Relaxed structures: YRu2RhSi2

Shear strain was applied to YRu2RhSi2 between [100] and [001]. The strain is the decrease of the right angle between them, in hundredths of a radian. Indices refer to the conventional cell of the ordered crystal (Cmmm). On the hexagonal axes of the simpler crystal in which Ru and Rh aren't told apart, [001] is of the type <0001> and [100] is of the type <11-20>. Only the atoms relaxed in the strained cells.

YRu2RhSi2 (Cmmm), +1.12% shear strain between [100] and [001], relaxed in PBEsol (GPAW):
{"group": "C2/m", "cell": {"a": 5.533, "b": 9.487, "c": 3.604, "beta": 90.64}, "sites": [["Rh", "2d", 0, 0.5, 0.5], ["Ru", "4f", 0.25, 0.25, 0.5], ["Si", "4g", 0, 0.3308, 0], ["Y", "2a", 0, 0, 0]]}

YRu2RhSi2 (Cmmm), +2.25% shear strain between [100] and [001], relaxed in PBEsol (GPAW):
{"group": "C2/m", "cell": {"a": 5.533, "b": 9.487, "c": 3.604, "beta": 91.29}, "sites": [["Rh", "2d", 0, 0.5, 0.5], ["Ru", "4f", 0.25, 0.25, 0.5], ["Si", "4g", 0, 0.3309, 0], ["Y", "2a", 0, 0, 0]]}

YRu2RhSi2 (Cmmm), +3.38% shear strain between [100] and [001], relaxed in PBEsol (GPAW):
{"group": "C2/m", "cell": {"a": 5.534, "b": 9.487, "c": 3.604, "beta": 91.94}, "sites": [["Rh", "2d", 0, 0.5, 0.5], ["Ru", "4f", 0.25, 0.25, 0.5], ["Si", "4g", 0, 0.331, 0], ["Y", "2a", 0, 0, 0]]}
